Computed properties of NaAgFBr (R3m)

NaAgFBr was built from NaAgClBr (R3m; itself made from NaCl by substitution) by replacing Cl by F.

Method
The geometry is from PBEsol (VASP, 520 eV cutoff) under symmetry constraints. Single-point runs followed with all-electron AM05 (Elk). Values from the machine-learned potential PET-MAD-S 1.6 follow a separate relaxation.

Computing times, on virtual CPUs of a shared server
Method | k-points | One run
PBEsol (VASP) | 9×9×9 | not given
AM05 (Elk) | 9×9×9 | 5.1 min on 4 CPUs
PET-MAD-S 1.6 | n/a | under 1 s on 1 CPU
One run is the wall time to compute the 4-atom cell from scratch, at fixed geometry with those k-points, plus any analysis of its bands, orbitals and charges, which differs between methods.

A machine-learned potential finds that this structure, once disturbed, distorts and gains at least 65 meV per atom. The formation energy's elemental references include the Br2 molecule.

Structure
The crystal is trigonal (R3m). Its primitive cell in extended XYZ format, in Å:
4
Lattice="-3.8029 0 0 1.9014 -3.2934 0 1.9014 1.0978 6.038" pbc="T T T"
Na 0 -2.196 5.585
F 0 0 4.705
Br 0 -2.196 1.624
Ag 1.901 -1.098 3.181

Na has 3 Br at 3.02 and 3 F at 2.37 Å; Ag has 3 Br at 2.69 and 3 F at 2.67 Å.

Properties
Band gap (eV): PBEsol gives 1.13, AM05 gives 1.26
Formation energy (eV/atom): PBEsol gives −1.358, PET-MAD-S 1.6 gives −1.575
Volume per atom (Å³): PBEsol gives 18.91, PET-MAD-S 1.6 gives 19.30
Harmonic-mean electron mass (m_e): PBEsol gives 0.339
Highest TO phonon at Γ (cm⁻¹): PBEsol gives 191, PET-MAD-S 1.6 gives 202

In PBEsol the gap is nearly direct; the valence edge is mainly Br p and Ag d.

Stability
At 0 K, PBEsol finds no imaginary vibration at the zone centre, though PET-MAD-S 1.6 finds it unstable against strain.